Relaxed structures: BN

Films of BN with (110) faces were cut to different thicknesses. Each has the bulk's composition, and bare surfaces. The in-plane lattice was held at the bulk's, and all atoms relaxed.

The (110) surface of BN (F-43m), 3.8 Å film, relaxed in r2SCAN (our DFT code):
6
Lattice="3.6097 0 0 0 2.5525 0 0 0 15.5496" pbc="T T F"
N 2.61 0 6.468
B 1.95 1.276 6.666
B 3.578 0 7.775
N 0.836 1.276 7.775
B 1.95 1.276 8.884
N 2.61 0 9.081

The (110) surface of BN (F-43m), 3.8 Å film, relaxed in LDA (our DFT code):
6
Lattice="3.5805 0 0 0 2.5318 0 0 0 15.5496" pbc="T T F"
N 2.594 0 6.485
B 1.931 1.266 6.676
B 3.548 0 7.775
N 0.829 1.266 7.775
B 1.931 1.266 8.874
N 2.594 0 9.064

The (110) surface of BN (F-43m), 7.6 Å film, relaxed in r2SCAN (our DFT code):
12
Lattice="3.6097 0 0 0 2.5525 0 0 0 19.374" pbc="T T F"
N 2.63 0 6.5
B 1.968 1.276 6.711
B 3.599 0 7.713
N 0.864 1.276 7.739
N 2.687 0 9.053
B 1.789 1.276 9.067
B 3.594 0 10.307
N 0.882 1.276 10.321
N 2.669 0 11.635
B 1.794 1.276 11.661
B 0.163 0 12.663
N 0.825 1.276 12.874

The (110) surface of BN (F-43m), 7.6 Å film, relaxed in LDA (our DFT code):
12
Lattice="3.5805 0 0 0 2.5318 0 0 0 19.374" pbc="T T F"
N 2.611 0 6.532
B 1.949 1.266 6.736
B 3.569 0 7.734
N 0.857 1.266 7.758
N 2.666 0 9.058
B 1.775 1.266 9.069
B 3.565 0 10.305
N 0.876 1.266 10.316
N 2.647 0 11.616
B 1.779 1.266 11.64
B 0.159 0 12.638
N 0.82 1.266 12.842

The (110) surface of BN (F-43m), 11.5 Å film, relaxed in r2SCAN (our DFT code):
18
Lattice="3.6097 0 0 0 2.5525 0 0 0 23.1984" pbc="T T F"
N 2.638 0 6.496
B 1.975 1.276 6.708
B 3.605 0 7.713
N 0.872 1.276 7.738
N 2.696 0 9.048
B 1.797 1.276 9.06
B 3.593 0 10.32
N 0.886 1.276 10.321
N 2.693 0 11.599
B 1.791 1.276 11.599
B 3.593 0 12.879
N 0.886 1.276 12.877
N 2.696 0 14.15
B 1.797 1.276 14.138
B 3.605 0 15.486
N 0.872 1.276 15.46
B 1.975 1.276 16.49
N 2.638 0 16.702

The (110) surface of BN (F-43m), 11.5 Å film, relaxed in PBEsol (VASP):
18
Lattice="3.6077 0 0 0 2.551 0 0 0 23.1984" pbc="T T F"
N 2.639 0 6.499
B 1.974 1.276 6.713
B 3.602 0 7.718
N 0.87 1.276 7.742
N 2.695 0 9.049
B 1.796 1.276 9.059
B 3.591 0 10.32
N 0.886 1.276 10.322
N 2.691 0 11.599
B 1.79 1.276 11.599
B 3.591 0 12.878
N 0.886 1.276 12.877
N 2.695 0 14.15
B 1.796 1.276 14.139
B 3.602 0 15.48
N 0.87 1.276 15.456
B 1.974 1.276 16.485
N 2.639 0 16.7

The (110) surface of BN (F-43m), 11.5 Å film, relaxed in LDA (our DFT code):
18
Lattice="3.5805 0 0 0 2.5318 0 0 0 23.1984" pbc="T T F"
N 2.618 0 6.544
B 1.956 1.266 6.748
B 3.576 0 7.749
N 0.864 1.266 7.773
N 2.675 0 9.069
B 1.783 1.266 9.079
B 3.565 0 10.33
N 0.88 1.266 10.332
N 2.672 0 11.599
B 1.777 1.266 11.599
B 3.565 0 12.868
N 0.88 1.266 12.867
N 2.675 0 14.13
B 1.783 1.266 14.12
B 3.576 0 15.449
N 0.864 1.266 15.426
B 1.956 1.266 16.451
N 2.618 0 16.655

The (110) surface of BN (F-43m), 15.3 Å film, relaxed in r2SCAN (our DFT code):
24
Lattice="3.6097 0 0 0 2.5525 0 0 0 27.0228" pbc="T T F"
N 2.641 0 6.494
B 1.979 1.276 6.706
B 3.609 0 7.711
N 0.876 1.276 7.736
N 2.7 0 9.047
B 1.801 1.276 9.058
B 3.597 0 10.317
N 0.89 1.276 10.319
N 2.696 0 11.598
B 1.794 1.276 11.598
B 3.598 0 12.873
N 0.891 1.276 12.873
B 1.794 1.276 14.15
N 2.696 0 14.15
B 3.599 0 15.425
N 0.891 1.276 15.425
N 2.695 0 16.704
B 1.792 1.276 16.706
B 3.606 0 17.965
N 0.895 1.276 17.976
N 2.68 0 19.287
B 1.804 1.276 19.312
B 0.174 0 20.317
N 0.836 1.276 20.529

The (110) surface of BN (F-43m), 15.3 Å film, relaxed in PBEsol (VASP):
24
Lattice="3.6077 0 0 0 2.551 0 0 0 27.0228" pbc="T T F"
N 2.643 0 6.497
B 1.978 1.276 6.712
B 3.605 0 7.717
N 0.874 1.276 7.741
N 2.699 0 9.047
B 1.799 1.276 9.058
B 3.595 0 10.319
N 0.89 1.276 10.32
N 2.695 0 11.598
B 1.793 1.276 11.598
B 3.596 0 12.874
N 0.891 1.276 12.873
N 2.694 0 14.15
B 1.793 1.276 14.149
B 3.597 0 15.425
N 0.891 1.276 15.424
N 2.693 0 16.703
B 1.791 1.276 16.704
B 3.603 0 17.965
N 0.895 1.276 17.976
N 2.677 0 19.282
B 1.802 1.276 19.306
B 0.174 0 20.311
N 0.839 1.276 20.526

The (110) surface of BN (F-43m), 15.3 Å film, relaxed in LDA (our DFT code):
24
Lattice="3.5805 0 0 0 2.5318 0 0 0 27.0228" pbc="T T F"
N 2.621 0 6.557
B 1.96 1.266 6.761
B 3.579 0 7.762
N 0.867 1.266 7.786
N 2.679 0 9.082
B 1.786 1.266 9.092
B 3.569 0 10.344
N 0.883 1.266 10.344
N 2.675 0 11.613
B 1.78 1.266 11.613
B 3.57 0 12.878
N 0.884 1.266 12.878
N 2.675 0 14.145
B 1.78 1.266 14.144
B 3.571 0 15.41
N 0.885 1.266 15.41
N 2.674 0 16.678
B 1.778 1.266 16.679
B 3.577 0 17.931
N 0.888 1.266 17.941
N 2.658 0 19.237
B 1.789 1.266 19.26
B 0.169 0 20.262
N 0.831 1.266 20.466
